Relaxed structures: Pd5Au2Zn2

Films of Pd5Au2Zn2 were cut with (001) or (100) faces. Each has the bulk's composition, and bare surfaces. Indices refer to the conventional cell of the ordered crystal (C2/m). The in-plane lattice was held at the bulk's, and all atoms relaxed.

Pd5Au2Zn2 (C2/m), relaxed in r2SCAN+SOC:
{"group": "C2/m", "cell": {"a": 11.953, "b": 4.011, "c": 6.007, "beta": 109.29}, "sites": [["Au", "4i", 0.2226, 0, 0.3157], ["Pd", "2a", 0, 0, 0], ["Pd", "4i", 0.0559, 0.5, 0.3349], ["Pd", "4i", 0.1171, 0, 0.6853], ["Zn", "4i", 0.1527, 0.5, 0.9946]]}

The (001) surface of Pd5Au2Zn2 (C2/m), 11.3 Å film, relaxed in r2SCAN:
18
Lattice="4.0128 0 0 -2.0064 5.9829 0 0 0 22.4142" pbc="T T F"
Au 2.006 1.973 6.519
Pd 0 3.987 6.492
Pd 0 0.139 6.726
Zn 0 5.81 8.335
Zn 0 2.192 8.386
Pd 2.006 3.973 8.359
Au 0 0.047 10.146
Pd 2.006 1.962 10.174
Pd 0 3.992 10.278
Pd 0 2 12.136
Pd 2.006 4.03 12.24
Au 0 5.945 12.268
Zn 0 3.8 14.029
Zn 0 0.181 14.079
Pd 2.006 2.019 14.055
Pd 0 5.852 15.688
Pd 0 2.005 15.923
Au 2.006 4.018 15.895

The (001) surface of Pd5Au2Zn2 (C2/m), 11.3 Å film, relaxed in PBEsol:
18
Lattice="3.9742 0 0 -1.9871 5.9349 0 0 0 22.4142" pbc="T T F"
Au 1.987 1.956 6.547
Pd 0 3.956 6.531
Pd 0 0.111 6.721
Zn 0 2.146 8.399
Pd 1.987 3.943 8.378
Zn 0 5.792 8.357
Au 0 0.043 10.167
Pd 1.987 1.959 10.194
Pd 0 3.955 10.279
Pd 0 1.988 12.136
Pd 1.987 3.985 12.22
Au 0 5.9 12.247
Pd 1.987 2 14.036
Zn 0 3.797 14.015
Zn 0 0.152 14.057
Pd 0 5.832 15.694
Pd 0 1.987 15.883
Au 1.987 3.987 15.867

The (001) surface of Pd5Au2Zn2 (C2/m), 11.3 Å film, relaxed in r2SCAN+SOC:
18
Lattice="4.0102 0 0 -2.0051 5.9768 0 0 0 22.4142" pbc="T T F"
Au 2.005 1.963 6.543
Pd 0 3.967 6.493
Pd 0 0.131 6.712
Zn 0 5.805 8.332
Zn 0 2.178 8.39
Pd 2.005 3.973 8.362
Au 0 0.045 10.152
Pd 2.005 1.957 10.175
Pd 0 3.99 10.278
Pd 0 1.995 12.136
Pd 2.005 4.028 12.239
Au 0 5.941 12.263
Zn 0 3.807 14.024
Zn 0 0.181 14.082
Pd 2.005 2.013 14.053
Pd 0 5.854 15.703
Pd 0 2.018 15.921
Au 2.005 4.022 15.872

The (100) surface of Pd5Au2Zn2 (C2/m), 11.2 Å film, relaxed in r2SCAN:
18
Lattice="6.0118 0 0 0 4.0128 0 0 0 23.5905" pbc="T T F"
Au 2.962 2.006 6.56
Zn 4.674 0 7.319
Pd 0.366 2.006 7.654
Pd 2.2 0 8.304
Pd 4.044 2.006 8.992
Pd 5.854 0 9.614
Pd 1.683 2.006 10.29
Zn 3.393 0 10.666
Au 5.045 2.006 11.491
Au 1.06 0 12.1
Zn 2.712 2.006 12.925
Pd 4.422 0 13.301
Pd 0.251 2.006 13.976
Pd 2.061 0 14.599
Pd 3.905 2.006 15.287
Pd 5.738 0 15.936
Zn 1.431 2.006 16.271
Au 3.143 0 17.03

The (100) surface of Pd5Au2Zn2 (C2/m), 11.2 Å film, relaxed in PBEsol:
18
Lattice="5.9777 0 0 0 3.9742 0 0 0 23.5905" pbc="T T F"
Au 2.933 1.987 6.607
Zn 4.646 0 7.327
Pd 0.379 1.987 7.712
Pd 2.189 0 8.341
Pd 4.022 1.987 9.016
Pd 5.82 0 9.622
Pd 1.667 1.987 10.293
Zn 3.376 0 10.701
Au 5.035 1.987 11.494
Au 1.035 0 12.097
Zn 2.694 1.987 12.89
Pd 4.403 0 13.298
Pd 0.25 1.987 13.969
Pd 2.048 0 14.575
Pd 3.881 1.987 15.249
Pd 5.691 0 15.878
Zn 1.424 1.987 16.264
Au 3.136 0 16.984

The (100) surface of Pd5Au2Zn2 (C2/m), 11.2 Å film, relaxed in r2SCAN+SOC:
18
Lattice="6.0074 0 0 0 4.0102 0 0 0 23.5905" pbc="T T F"
Au 2.96 2.005 6.579
Zn 4.664 0 7.313
Pd 0.363 2.005 7.652
Pd 2.196 0 8.307
Pd 4.04 2.005 9.003
Pd 5.846 0 9.615
Pd 1.675 2.005 10.293
Zn 3.389 0 10.676
Au 5.048 2.005 11.493
Au 1.053 0 12.098
Zn 2.711 2.005 12.915
Pd 4.425 0 13.298
Pd 0.254 2.005 13.976
Pd 2.06 0 14.588
Pd 3.904 2.005 15.283
Pd 5.737 0 15.938
Zn 1.436 2.005 16.278
Au 3.14 0 17.011
